Relaxed structures: FeCo5

Films of FeCo5 with (001) faces were cut to different thicknesses. Each has the bulk's composition, and bare surfaces. Indices refer to the conventional cell of the ordered crystal (P2/m). On the cubic axes of the simpler crystal in which Fe and Co aren't told apart, (001) is of the type {111}. The in-plane lattice was held at the bulk's, and all atoms relaxed.

FeCo5 (P2/m), spin-polarized, relaxed in PBEsol (Quantum ESPRESSO):
{"group": "P2/m", "cell": {"a": 4.261, "b": 2.466, "c": 6.035, "beta": 90.1}, "sites": [["Co", "1e", 0.5, 0.5, 0], ["Co", "2m", 0.3371, 0, 0.6664], ["Co", "2n", 0.1686, 0.5, 0.3372], ["Fe", "1a", 0, 0, 0]]}

The (001) surface of FeCo5 (P2/m), 6.0 Å film, spin-polarized, relaxed in PBEsol (Quantum ESPRESSO):
6
Lattice="2.4657 0 0 0 4.2613 0 0 0 17.0624" pbc="T T F"
Co 1.233 3.537 6.535
Co 0 1.415 6.569
Co 1.233 2.121 8.531
Fe 0 4.251 8.531
Co 1.233 0.704 10.527
Co 0 2.826 10.494

The (001) surface of FeCo5 (P2/m), 12.0 Å film, spin-polarized, relaxed in PBEsol (Quantum ESPRESSO):
12
Lattice="2.4657 0 0 0 4.2613 0 0 0 23.0868" pbc="T T F"
Co 1.233 3.537 6.539
Co 0 1.418 6.581
Co 1.233 2.116 8.523
Fe 0 4.242 8.522
Co 0 2.818 10.541
Co 1.233 0.704 10.563
Co 0 1.413 12.546
Co 1.233 3.528 12.524
Co 1.233 2.116 14.564
Fe 0 4.25 14.565
Co 1.233 0.695 16.548
Co 0 2.813 16.506

The (001) surface of FeCo5 (P2/m), 18.1 Å film, spin-polarized, relaxed in PBEsol (Quantum ESPRESSO):
18
Lattice="2.4657 0 0 0 4.2613 0 0 0 29.1113" pbc="T T F"
Co 1.233 3.529 6.526
Co 0 1.411 6.568
Co 1.233 2.114 8.513
Fe 0 4.242 8.511
Co 0 2.813 10.534
Co 1.233 0.701 10.555
Co 0 1.415 12.541
Co 1.233 3.523 12.519
Co 1.233 2.111 14.556
Fe 0 4.241 14.556
Co 1.233 0.699 16.592
Co 0 2.807 16.57
Co 0 1.408 18.577
Co 1.233 3.521 18.556
Co 1.233 2.108 20.598
Fe 0 4.241 20.6
Co 0 2.811 22.544
Co 1.233 0.692 22.586
